Relaxed structures: Ge5Si3

In Ge5Si3, one Ge atom in 20 (site 5 of 5) was replaced by Al, As or Sb. All runs used one cell of 32 atoms, in which the atoms and the lattice relaxed.

Al substituting for Ge (site 5 of 5) in Ge5Si3 (P3m1), 1 in 20, relaxed in PBE (GPAW):
{"group": "P3m1", "cell": {"a": 7.966, "c": 13.13}, "sites": [["Al", "1a", 0, 0, 0.8361], ["Ge", "1b", "1/3", "2/3", 0.0957], ["Ge", "1b", "1/3", "2/3", 0.5935], ["Ge", "1b", "1/3", "2/3", 0.9058], ["Ge", "1c", "2/3", "1/3", 0.3443], ["Ge", "3d", 0.1668, 0.3337, 0.3453], ["Ge", "3d", 0.3292, 0.1646, 0.9088], ["Ge", "3d", 0.3332, 0.1666, 0.5906], ["Ge", "3d", 0.335, 0.1675, 0.097], ["Ge", "3d", 0.5022, 0.0044, 0.8413], ["Si", "1a", 0, 0, 0.6506], ["Si", "1b", "1/3", "2/3", 0.408], ["Si", "1c", "2/3", "1/3", 0.1595], ["Si", "3d", 0.1668, 0.3336, 0.1583], ["Si", "3d", 0.3347, 0.1673, 0.4063], ["Si", "3d", 0.5006, 0.0012, 0.6545]]}

As substituting for Ge (site 5 of 5) in Ge5Si3 (P3m1), 1 in 20, relaxed in PBE (GPAW):
{"group": "P3m1", "cell": {"a": 8.004, "c": 13.046}, "sites": [["As", "1a", 0, 0, 0.8412], ["Ge", "1b", "1/3", "2/3", 0.0992], ["Ge", "1b", "1/3", "2/3", 0.5903], ["Ge", "1b", "1/3", "2/3", 0.9087], ["Ge", "1c", "2/3", "1/3", 0.3471], ["Ge", "3d", 0.0048, 0.5024, 0.8377], ["Ge", "3d", 0.1663, 0.3326, 0.346], ["Ge", "3d", 0.3323, 0.1661, 0.0984], ["Ge", "3d", 0.334, 0.167, 0.5931], ["Ge", "3d", 0.342, 0.171, 0.907], ["Si", "1a", 0, 0, 0.6529], ["Si", "1b", "1/3", "2/3", 0.4049], ["Si", "1c", "2/3", "1/3", 0.1579], ["Si", "3d", 0.0013, 0.5007, 0.6517], ["Si", "3d", 0.1665, 0.3329, 0.1586], ["Si", "3d", 0.3323, 0.1662, 0.4067]]}

Sb substituting for Ge (site 5 of 5) in Ge5Si3 (P3m1), 1 in 20, relaxed in PBE (GPAW):
{"group": "P3m1", "cell": {"a": 8.041, "c": 13.105}, "sites": [["Ge", "1b", "1/3", "2/3", 0.0989], ["Ge", "1b", "1/3", "2/3", 0.5912], ["Ge", "1b", "1/3", "2/3", 0.9083], ["Ge", "1c", "2/3", "1/3", 0.3468], ["Ge", "3d", 0.0041, 0.5021, 0.8379], ["Ge", "3d", 0.1665, 0.3331, 0.3462], ["Ge", "3d", 0.3341, 0.167, 0.1011], ["Ge", "3d", 0.3368, 0.1684, 0.5904], ["Ge", "3d", 0.3546, 0.1773, 0.911], ["Sb", "1a", 0, 0, 0.8406], ["Si", "1a", 0, 0, 0.6413], ["Si", "1b", "1/3", "2/3", 0.4056], ["Si", "1c", "2/3", "1/3", 0.1603], ["Si", "3d", 0.0006, 0.5003, 0.6515], ["Si", "3d", 0.1668, 0.3336, 0.159], ["Si", "3d", 0.3334, 0.1667, 0.4052]]}
